Relaxed structures: CaMoO4

In CaMoO4, one Mo atom in 4 was replaced by Sc, Ge or Re. All runs used one cell of 24 atoms, in which the atoms and the lattice relaxed.

CaMoO4 (C2/c), relaxed in HSE06:
{"group": "C2/c", "cell": {"a": 7.41, "b": 11.46, "c": 5.24, "beta": 134.99}, "sites": [["Ca", "4e", 0, 0.125, 0.75], ["Mo", "4e", 0, 0.3751, 0.25], ["O", "8f", 0.1459, 0.2915, 0.1543], ["O", "8f", 0.2417, 0.4586, 0.6378]]}

CaMoO4 (started in C2/c), relaxed in PBEsol:
{"group": "I4_1/a", "origin": 2, "cell": {"a": 5.205, "c": 11.305}, "sites": [["Ca", "4a", 0, 0.25, 0.125], ["Mo", "4b", 0, 0.25, 0.625], ["O", "16f", 0.1519, 0.007, 0.7106]]}

CaMoO4 (started in C2/c), relaxed in r2SCAN:
{"group": "I4_1/a", "origin": 2, "cell": {"a": 5.226, "c": 11.382}, "sites": [["Ca", "4a", 0, 0.25, 0.125], ["Mo", "4b", 0, 0.25, 0.625], ["O", "16f", 0.1505, 0.0075, 0.7098]]}

CaMoO4 (C2/c), relaxed in r2SCAN+rVV10:
{"group": "C2/c", "cell": {"a": 7.355, "b": 11.305, "c": 5.201, "beta": 134.98}, "sites": [["Ca", "4e", 0, 0.125, 0.75], ["Mo", "4e", 0, 0.3751, 0.25], ["O", "8f", 0.1527, 0.2897, 0.16], ["O", "8f", 0.2426, 0.4604, 0.6454]]}

CaMoO4 (C2/c), relaxed in HISS:
{"group": "C2/c", "cell": {"a": 7.377, "b": 11.358, "c": 5.216, "beta": 134.98}, "sites": [["Ca", "4e", 0, 0.125, 0.75], ["Mo", "4e", 0, 0.3751, 0.25], ["O", "8f", 0.1475, 0.2911, 0.1574], ["O", "8f", 0.2401, 0.4589, 0.6378]]}

Sc substituting for Mo in CaMoO4 (C2/c), 1 in 4, spin-polarized, relaxed in HSE06:
24
Lattice="-2.6347 2.6924 5.7292 2.6347 -2.6924 5.7292 5.2096 5.3264 0" pbc="T T T"
O 1.436 1.931 0.926
O 3.841 3.499 0.988
Ca -0.015 2.678 2.877
Sc 2.59 5.341 3.11
O 1.838 1.259 3.801
O 3.544 3.858 3.933
O -0.919 1.215 4.706
O 0.889 4.14 4.706
O 4.469 1.226 4.754
O 5.98 4.071 4.754
Ca 2.609 -2.637 5.695
Ca 2.631 2.608 5.695
Mo 5.134 5.3 5.679
Mo 0.045 5.382 5.679
O 1.169 0.733 6.655
O 3.973 4.491 6.717
O 3.785 1.792 7.628
O -1.28 1.933 7.607
O 1.25 3.422 7.607
O 6.664 3.505 7.628
Mo -0.015 2.678 8.58
Ca 2.59 5.341 8.582
O 0.767 1.405 9.53
O 4.271 4.131 9.662

Sc substituting for Mo in CaMoO4 (C2/c), 1 in 4, spin-polarized, relaxed in PBEsol:
24
Lattice="-2.5788 2.7508 5.6464 2.5788 -2.7508 5.6464 4.9434 5.2887 0" pbc="T T T"
O 1.359 1.887 0.805
O 3.691 3.439 1.058
Mo 2.525 -0.053 2.871
Sc 2.418 5.342 3.028
O 1.715 1.286 3.748
O 3.548 3.973 4.066
O 4.238 1.12 4.569
O -1.041 1.302 4.648
O 0.934 4.093 4.648
O 5.756 4.062 4.569
Mo 4.768 5.278 5.522
Mo 0.068 5.406 5.522
Ca 2.503 -2.667 5.698
Ca 2.548 2.561 5.698
O 1.113 0.757 6.452
O 3.724 4.494 6.705
O 3.697 1.704 7.498
O -1.283 1.962 7.48
O 1.176 3.434 7.48
O 6.297 3.478 7.498
Ca 2.525 -0.053 8.388
Ca 2.418 5.342 8.455
O 0.757 1.358 9.395
O 3.867 3.96 9.712

Sc substituting for Mo in CaMoO4 (C2/c), 1 in 4, spin-polarized, relaxed in r2SCAN:
24
Lattice="-2.6306 2.6591 5.6965 2.6306 -2.6591 5.6965 5.2266 5.2849 0" pbc="T T T"
O 1.425 1.884 0.952
O 3.867 3.509 1.01
Ca -0.009 2.651 2.868
Sc 2.605 5.293 2.936
O 1.839 1.265 3.802
O 3.539 3.821 3.899
O -0.917 1.227 4.711
O 4.505 1.212 4.687
O 0.9 4.075 4.711
O 5.966 4.056 4.687
Ca 2.594 -2.591 5.694
Ca 2.649 2.575 5.694
Mo 0.061 5.317 5.684
Mo 5.149 5.27 5.684
O 1.188 0.759 6.649
O 3.973 4.418 6.707
O 3.813 1.724 7.549
O 6.658 3.544 7.549
O -1.275 1.879 7.551
O 1.258 3.423 7.551
Mo -0.009 2.651 8.53
Ca 2.605 5.293 8.517
O 0.774 1.377 9.498
O 4.301 4.106 9.595

Sc substituting for Mo in CaMoO4 (C2/c), 1 in 4, spin-polarized, relaxed in r2SCAN+rVV10:
24
Lattice="-2.6085 2.6898 5.6436 2.6085 -2.6898 5.6436 5.1119 5.276 0" pbc="T T T"
O 1.4 1.886 0.912
O 3.762 3.487 1.012
Mo 2.582 -0.026 2.829
Sc 2.53 5.302 3.079
O 1.764 1.263 3.758
O 3.555 3.87 3.937
O -0.953 1.235 4.62
O 4.332 1.191 4.64
O 5.944 4.033 4.64
O 0.901 4.093 4.62
Ca 2.581 -2.64 5.622
Ca 2.584 2.588 5.622
Mo 5.029 5.246 5.567
O 1.156 0.752 6.556
O 3.906 4.427 6.655
O 3.755 1.737 7.479
O -1.282 1.905 7.477
O 1.229 3.423 7.477
O 6.521 3.487 7.479
Ca 2.582 -0.026 8.459
Ca 2.53 5.302 8.454
O 0.792 1.375 9.402
O 4.113 4.044 9.581
Mo 2.639 2.668 11.211

Sc substituting for Mo in CaMoO4 (C2/c), 1 in 4, spin-polarized, relaxed in HISS:
24
Lattice="-2.6193 2.7205 5.6855 2.6193 -2.7205 5.6855 5.1076 5.3118 0" pbc="T T T"
O 1.408 1.902 0.891
O 3.75 3.472 0.972
Mo 2.587 -0.032 2.851
Sc 2.521 5.344 3.214
O 1.774 1.238 3.769
O 3.522 3.852 3.937
O -0.952 1.197 4.638
O 0.887 4.18 4.638
O 4.355 1.189 4.72
O 5.926 4.058 4.72
Mo 5.042 5.284 5.599
Ca 2.603 -2.663 5.656
Ca 2.57 2.599 5.656
O 1.146 0.754 6.577
O 3.912 4.495 6.657
O 3.749 1.791 7.571
O -1.272 1.944 7.556
O 1.206 3.433 7.556
O 6.532 3.456 7.571
Ca 2.587 -0.032 8.52
Ca 2.521 5.344 8.506
O 0.779 1.418 9.455
O 4.14 4.115 9.623
Mo 2.619 2.684 11.284

Ge substituting for Mo in CaMoO4 (C2/c), 1 in 4, spin-polarized, relaxed in HSE06:
24
Lattice="-2.6201 2.6138 5.7386 2.6201 -2.6138 5.7386 5.232 5.2194 0" pbc="T T T"
Ca -0.023 0.037 0.091
Mo 2.617 2.617 0.067
O 1.341 1.795 0.97
O 3.93 3.395 0.963
Mo 2.618 -0.002 2.896
Ca -0.002 2.612 2.871
O 3.351 3.94 3.732
O 1.882 1.277 3.857
O -0.784 1.221 4.834
O 4.55 1.244 4.756
O 0.78 4.002 4.834
O 5.918 3.971 4.756
Ca 2.639 2.573 5.83
Mo 5.231 5.212 5.805
O 1.275 0.815 6.708
O 3.918 4.435 6.701
O 3.99 1.714 7.615
O 6.478 3.502 7.615
O -1.264 1.837 7.676
O 1.26 3.386 7.676
Ge 5.234 2.608 8.374
Ca 2.614 5.221 8.557
O 4.497 3.889 9.47
O 0.734 1.333 9.596

Ge substituting for Mo in CaMoO4 (C2/c), 1 in 4, spin-polarized, relaxed in PBEsol:
24
Lattice="-2.597 2.5482 5.6103 2.597 -2.5482 5.6103 5.2778 5.18 0" pbc="T T T"
Mo 2.626 2.637 0.094
O 3.983 3.435 0.945
O 1.363 1.743 0.996
Ca 0.021 2.569 2.816
Ca 5.257 2.611 2.806
O 3.456 3.899 3.719
O 1.847 1.26 3.766
O -0.75 1.194 4.696
O 4.462 1.294 4.654
O 0.792 3.944 4.696
O 6.052 3.928 4.654
Ca 2.643 2.605 5.599
Ca 2.677 7.713 5.599
Mo 5.291 5.133 5.704
O 1.276 0.847 6.607
O 3.934 4.335 6.555
O -1.252 1.738 7.437
O 4.077 1.676 7.415
O 1.294 3.4 7.437
O 6.436 3.546 7.415
Ge 5.257 2.611 8.347
Mo 0.021 2.569 8.372
O 4.461 3.871 9.329
O 0.792 1.33 9.376

Ge substituting for Mo in CaMoO4 (C2/c), 1 in 4, spin-polarized, relaxed in r2SCAN:
24
Lattice="-2.6037 2.5949 5.6803 2.6037 -2.5949 5.6803 5.232 5.2145 0" pbc="T T T"
Ca -0.019 0.02 0.048
Mo 2.614 2.622 0.078
O 3.952 3.415 0.944
O 1.338 1.768 0.984
Mo 2.61 0.006 2.844
Ca 0.006 2.601 2.853
O 3.373 3.923 3.715
O 1.85 1.273 3.826
O 4.504 1.266 4.7
O 5.948 3.961 4.7
O -0.781 1.223 4.769
O 0.794 3.979 4.769
Ca 2.635 2.588 5.728
Mo 5.234 5.2 5.758
O 3.896 4.406 6.624
O 1.278 0.839 6.664
O 4.019 1.692 7.538
O 6.433 3.535 7.538
O -1.257 1.794 7.568
O 1.27 3.408 7.568
Ge 5.226 2.613 8.361
Ca 2.622 5.208 8.484
O 4.475 3.899 9.396
O 0.766 1.334 9.507

Ge substituting for Mo in CaMoO4 (C2/c), 1 in 4, spin-polarized, relaxed in r2SCAN+rVV10:
24
Lattice="-2.5908 2.5733 5.6361 2.5908 -2.5733 5.6361 5.2302 5.1954 0" pbc="T T T"
Ca -0.016 0.016 0.041
Mo 2.609 2.618 0.09
O 3.953 3.418 0.942
O 1.339 1.742 0.987
Ca 0.012 2.585 2.835
O 3.385 3.911 3.698
O 1.839 1.27 3.799
O -0.781 1.206 4.725
O 4.479 1.273 4.662
O 5.957 3.947 4.662
O 0.805 3.965 4.725
Ca 2.631 2.582 5.677
Mo 5.236 5.175 5.726
O 1.276 0.856 6.624
O 3.892 4.375 6.578
O 4.027 1.67 7.465
O -1.25 1.764 7.499
O 1.274 3.407 7.499
O 6.409 3.549 7.465
Ge 5.218 2.61 8.293
Mo 0.012 2.585 8.446
Ca 2.627 5.183 8.423
O 4.461 3.882 9.334
O 0.776 1.328 9.435

Ge substituting for Mo in CaMoO4 (C2/c), 1 in 4, spin-polarized, relaxed in HISS:
24
Lattice="-2.6127 2.5844 5.6866 2.6127 -2.5844 5.6866 5.2486 5.1923 0" pbc="T T T"
Ca -0.008 0.03 0.086
Mo 2.611 2.616 0.087
O 1.353 1.765 0.975
O 3.929 3.395 0.963
Mo 2.618 0.006 2.862
Ca 0.006 2.59 2.85
O 3.365 3.936 3.695
O 1.879 1.267 3.823
O 4.533 1.25 4.721
O 5.953 3.954 4.721
O -0.774 1.183 4.791
O 0.786 3.998 4.791
Ca 2.633 2.566 5.773
Mo 5.262 5.173 5.774
O 3.944 4.394 6.65
O 1.271 0.831 6.662
O 4.014 1.697 7.518
O 6.471 3.507 7.518
O -1.248 1.801 7.606
O 1.259 3.379 7.606
Ge 5.243 2.602 8.255
Ca 2.63 5.186 8.486
O 4.508 3.853 9.382
O 0.745 1.329 9.51

Re substituting for Mo in CaMoO4 (C2/c), 1 in 4, spin-polarized, relaxed in HSE06:
24
Lattice="-2.6211 2.6231 5.7386 2.6211 -2.6231 5.7386 5.2381 5.242 0" pbc="T T T"
O 3.88 3.418 0.939
O 1.356 1.863 0.961
Mo 2.62 -0.001 2.872
Ca -0.001 2.622 2.897
Re 2.618 5.243 2.874
O 3.402 3.91 3.749
O 1.844 1.255 3.836
O -0.794 1.258 4.793
O 4.475 1.265 4.779
O 0.792 3.986 4.793
O 6.004 3.975 4.779
Ca 2.612 -2.61 5.74
Mo 5.241 0.001 5.736
Ca 2.628 2.608 5.74
Mo 5.238 5.239 5.736
O 1.263 0.758 6.699
O 3.977 4.445 6.678
O -1.257 1.849 7.646
O 1.255 3.395 7.646
O 3.913 1.838 7.726
O 6.566 3.402 7.726
Ca 2.618 5.243 8.579
O 4.455 3.953 9.487
O 0.775 1.366 9.575

Re substituting for Mo in CaMoO4 (C2/c), 1 in 4, spin-polarized, relaxed in PBEsol:
24
Lattice="-2.6044 2.6085 5.6537 2.6044 -2.6085 5.6537 5.1994 5.2077 0" pbc="T T T"
O 3.852 3.428 0.949
O 1.333 1.822 0.97
Mo 2.602 -0.002 2.831
Re 2.597 5.21 2.839
Ca -0.002 2.606 2.858
O 3.405 3.879 3.716
O 1.798 1.252 3.805
O -0.826 1.251 4.695
O 4.412 1.266 4.683
O 5.991 3.937 4.683
O 0.822 3.961 4.695
Mo 0.003 -0.004 5.649
Mo 5.201 -0.001 5.649
Ca 2.595 -2.596 5.656
Ca 2.609 2.591 5.656
O 1.267 0.782 6.624
O 3.947 4.384 6.603
O -1.256 1.809 7.509
O 1.251 3.404 7.509
O 3.883 1.798 7.592
O 6.521 3.405 7.592
Ca 2.597 5.21 8.446
O 4.394 3.933 9.369
O 0.801 1.352 9.458

Re substituting for Mo in CaMoO4 (C2/c), 1 in 4, spin-polarized, relaxed in r2SCAN:
24
Lattice="-2.6149 2.6179 5.6951 2.6149 -2.6179 5.6951 5.2233 5.2294 0" pbc="T T T"
O 3.871 3.431 0.944
O 1.344 1.838 0.97
Mo 2.613 -0.002 2.852
Ca -0.002 2.616 2.877
Re 2.61 5.231 2.856
O 3.41 3.895 3.731
O 1.815 1.255 3.823
O -0.817 1.258 4.741
O 4.441 1.268 4.727
O 0.813 3.975 4.741
O 6.009 3.958 4.727
Ca 2.605 -2.606 5.697
Mo 0.002 -0.002 5.692
Mo 5.224 -0.001 5.692
Ca 2.622 2.603 5.697
O 3.964 4.413 6.639
O 1.268 0.777 6.665
O -1.258 1.822 7.574
O 1.255 3.41 7.574
O 3.899 1.816 7.657
O 6.551 3.41 7.657
Ca 2.61 5.231 8.511
O 4.425 3.949 9.426
O 0.797 1.36 9.519

Re substituting for Mo in CaMoO4 (C2/c), 1 in 4, spin-polarized, relaxed in r2SCAN+rVV10:
24
Lattice="-2.6031 2.6055 5.6522 2.6031 -2.6055 5.6522 5.201 5.2058 0" pbc="T T T"
O 3.852 3.427 0.947
O 1.336 1.819 0.97
Mo 2.602 -0.001 2.829
Re 2.599 5.207 2.834
Ca -0.001 2.604 2.856
O 3.404 3.878 3.712
O 1.796 1.249 3.801
O -0.824 1.251 4.699
O 4.412 1.264 4.683
O 5.993 3.939 4.683
O 0.822 3.957 4.699
Mo 0.003 -0.003 5.65
Mo 5.2 0 5.65
Ca 2.593 -2.594 5.654
Ca 2.611 2.591 5.654
O 1.264 0.784 6.622
O 3.949 4.382 6.599
O -1.252 1.803 7.508
O 1.249 3.406 7.508
O 3.881 1.798 7.59
O 6.523 3.405 7.59
Ca 2.599 5.207 8.446
O 4.397 3.931 9.365
O 0.805 1.354 9.454

Re substituting for Mo in CaMoO4 (C2/c), 1 in 4, spin-polarized, relaxed in HISS:
24
Lattice="-2.6099 2.6107 5.6841 2.6099 -2.6107 5.6841 5.2182 5.2198 0" pbc="T T T"
O 3.854 3.411 0.938
O 1.358 1.845 0.955
Mo 2.61 0 2.842
Re 2.609 5.22 2.847
Ca 0 2.61 2.866
O 3.396 3.904 3.724
O 1.829 1.241 3.802
O -0.798 1.242 4.742
O 4.449 1.252 4.73
O 0.797 3.979 4.742
O 5.988 3.966 4.73
Ca 2.6 -2.599 5.685
Mo 5.219 0.002 5.683
Ca 2.619 2.598 5.685
Mo 5.219 5.217 5.683
O 1.251 0.765 6.64
O 3.973 4.419 6.622
O -1.244 1.831 7.568
O 3.907 1.822 7.643
O 1.243 3.389 7.568
O 6.53 3.397 7.643
Ca 2.609 5.22 8.501
O 4.431 3.926 9.408
O 0.78 1.369 9.486
